Relaxed structures: FeB

Biaxial strain was applied to FeB in the (001) plane. Positive strain is tensile. The atoms and the rest of the lattice relaxed, so that the only stress is the imposed one.

FeB (Pnma), -1% biaxial strain in the (001) plane, spin-polarized, relaxed in PBE (GPAW):
{"group": "Pnma", "cell": {"a": 5.389, "b": 2.918, "c": 4.037}, "sites": [["B", "4c", 0.0345, 0.25, 0.8816], ["Fe", "4c", 0.1774, 0.25, 0.3792]]}

FeB (Pnma), +1% biaxial strain in the (001) plane, spin-polarized, relaxed in PBE (GPAW):
{"group": "Pnma", "cell": {"a": 5.498, "b": 2.977, "c": 3.975}, "sites": [["B", "4c", 0.034, 0.25, 0.8818], ["Fe", "4c", 0.1783, 0.25, 0.3812]]}

FeB (Pnma), +2% biaxial strain in the (001) plane, spin-polarized, relaxed in PBE (GPAW):
{"group": "Pnma", "cell": {"a": 5.552, "b": 3.007, "c": 3.948}, "sites": [["B", "4c", 0.0336, 0.25, 0.882], ["Fe", "4c", 0.1787, 0.25, 0.3818]]}

FeB (Pnma), +2% biaxial strain in the (001) plane, other dimensions held, spin-polarized, relaxed in PBE (GPAW):
{"group": "Pnma", "cell": {"a": 5.552, "b": 3.007, "c": 4.004}, "sites": [["B", "4c", 0.0337, 0.25, 0.8828], ["Fe", "4c", 0.1786, 0.25, 0.3814]]}
